Relaxed structures: Ge3Si3N8

A uniaxial stress strained Ge3Si3N8 along [0001]. Positive strain is tensile. The atoms and the rest of the lattice relaxed, so that the only stress is the imposed one.

Ge3Si3N8 (P-6), +1% uniaxial strain along [0001], relaxed in PBEsol (VASP):
{"group": "P-6", "cell": {"a": 7.818, "c": 3.024}, "sites": [["Ge", "3k", 0.1687, 0.3989, 0.5], ["N", "1d", "1/3", "2/3", 0.5], ["N", "1e", "2/3", "1/3", 0], ["N", "3j", 0.0171, 0.3142, 0], ["N", "3k", 0.3453, 0.3056, 0.5], ["Si", "3j", 0.4129, 0.239, 0]]}

Ge3Si3N8 (P-6), +2% uniaxial strain along [0001], relaxed in PBEsol (VASP):
{"group": "P-6", "cell": {"a": 7.802, "c": 3.054}, "sites": [["Ge", "3k", 0.2684, 0.1036, 0.5], ["N", "1b", 0, 0, 0.5], ["N", "1c", "1/3", "2/3", 0], ["N", "3j", 0.3524, 0.0372, 0], ["N", "3k", 0.0119, 0.6378, 0.5], ["Si", "3j", 0.079, 0.5718, 0]]}

Ge3Si3N8 (P-6), +3% uniaxial strain along [0001], relaxed in PBEsol (VASP):
{"group": "P-6", "cell": {"a": 7.787, "c": 3.084}, "sites": [["Ge", "3k", 0.1684, 0.3977, 0.5], ["N", "1d", "1/3", "2/3", 0.5], ["N", "1e", "2/3", "1/3", 0], ["N", "3j", 0.0191, 0.3143, 0], ["N", "3k", 0.3451, 0.3033, 0.5], ["Si", "3j", 0.4119, 0.238, 0]]}

Ge3Si3N8 (P-6), +3% uniaxial strain along [0001], other dimensions held, relaxed in PBEsol (VASP):
{"group": "P-6", "cell": {"a": 7.833, "c": 3.084}, "sites": [["Ge", "3k", 0.1695, 0.398, 0.5], ["N", "1d", "1/3", "2/3", 0.5], ["N", "1e", "2/3", "1/3", 0], ["N", "3j", 0.0196, 0.3156, 0], ["N", "3k", 0.3447, 0.3022, 0.5], ["Si", "3j", 0.412, 0.2369, 0]]}
